Orthorhombic TaWGe4 from first principles

This crystal was derived from TaWSi4 (Cmmm; itself made from WSi2 by substitution) by replacing Si by Ge.

We optimised the atoms and lattice with plane-wave PBEsol in GPAW, keeping the symmetry. For comparison we relaxed it with the machine-learned potential PET-OMAD-S and PBE (VASP).

Computing times, on virtual CPUs of a shared server
Method | k-points | One run
PBEsol (GPAW) | 9×9×8 | 2.2 min on 2 CPUs
PBE (VASP) | 9×9×8 | not given
PET-OMAD-S | n/a | under 1 s on 1 CPU
One run is the wall time to compute the 6-atom cell from scratch, at fixed geometry with those k-points, plus any analysis of its bands, orbitals and charges, which differs between methods.

The density of states is a broadened average over interpolated bands, and can be 20% or more from the value at the Fermi level itself.

The crystal is orthorhombic (Cmmm). Its primitive cell in fractional coordinates:
a, b, c = 4.775, 4.775, 4.717 Å; α, β, γ = 90°, 90°, 120.79°
Ge 0.3365 0.6635 0
Ge 0.6635 0.3365 0
Ge 0.8369 0.1631 0.5
Ge 0.1631 0.8369 0.5
Ta 0 0 0
W 0.5 0.5 0.5

Formation energy (eV/atom): PBEsol gives −0.169, PET-OMAD-S gives −0.132, PBE gives −0.053
Volume per atom (Å³): PBEsol gives 15.40, PET-OMAD-S gives 15.39, PBE gives 15.97
Bulk modulus (GPa): PET-OMAD-S gives 168
Density of states at E_F (states/eV per atom): PBEsol gives 0.28, PBE gives 0.30

It has no band gap in PBEsol, and the states at the Fermi level are mainly W d and Ta d.

At 0 K, PET-OMAD-S finds no imaginary vibration in a supercell of 48 atoms.